Computed properties of MnAl6Pb2 (P-62m)

MnAl6Pb2 was built from MnAl6Si2 (P-62m) by replacing Si by Pb.

Our DFT code relaxed the cell in r2SCAN, with our DFT code's soft PAW datasets, plane waves to 500 eV, Gaussian smearing of 0.1 eV. A copy was also relaxed with the hybrid HSE06 (our DFT code).

Computing times, on virtual CPUs of a shared AMD EPYC server
Method | k-points | One run
r2SCAN (our DFT code) | 5×5×9 | 99 s on 1 CPU
r2SCAN+SOC (VASP) | 5×5×9 | not given
r2SCAN+rVV10 (our DFT code) | 5×5×9 | 64 s on 1 CPU
HISS (our DFT code) | 5×5×9 | 1.8 min on 8 CPUs
HSE06 (our DFT code) | 5×5×9 | 92 s on 8 CPUs
One run is the wall time to compute the 9-atom cell from scratch, at fixed geometry with those k-points, plus any analysis of its bands, orbitals and charges, which differs between methods.

A machine-learned potential finds that this structure, once disturbed, distorts and gains at least 58 meV per atom. r2SCAN: This metal's shear constants change too much with the k-mesh or smearing to give. r2SCAN tends to overstate a metal's moments. The formation energy's elemental references include antiferromagnetic fcc Mn. HSE06 tends to make a metal's bands too wide and its moments too large, so a GGA is often nearer to measurement. Bulk MnAl6Pb2 was computed with parallel spins. At its relaxed geometry under PBEsol, the lower of two antiparallel starts ends within 15 meV per magnetic atom, so the true order is left open. That test may not hold for r2SCAN, which finds much larger moments.

The crystal is hexagonal (P-62m). Its primitive cell in POSCAR format:
MnAl6Pb2
1.0
7.3513 0 0
-3.6756 6.3664 0
0 0 3.8053
Al Pb Mn
6 2 1
Direct
0.328 0 0
0.672 0.672 0
0 0.328 0
0.7804 0 0.5
0.2196 0.2196 0.5
0 0.7804 0.5
0.3333 0.6667 0.5
0.6667 0.3333 0.5
0 0 0

Property | r2SCAN | HSE06
Formation energy (eV/atom) | 0.146 | n/a
Spin moment per atom (μB) | 0.12 | 0.22
Volume per atom (Å³) | 19.79 | n/a
Bulk modulus (GPa) | 52 | n/a

It has no band gap in r2SCAN. It has none in HISS or HSE06 either. Local-orbital LDA in the program CP2K has no result, as it didn't converge within the allowed steps. OFR2 in the program VASP has no result, as it failed a test of convergence.

At 0 K, PBEsol in our DFT code finds no imaginary vibration at the zone centre, though the hybrid HISS in our DFT code finds it unstable against strain. In r2SCAN it is unstable against its elements.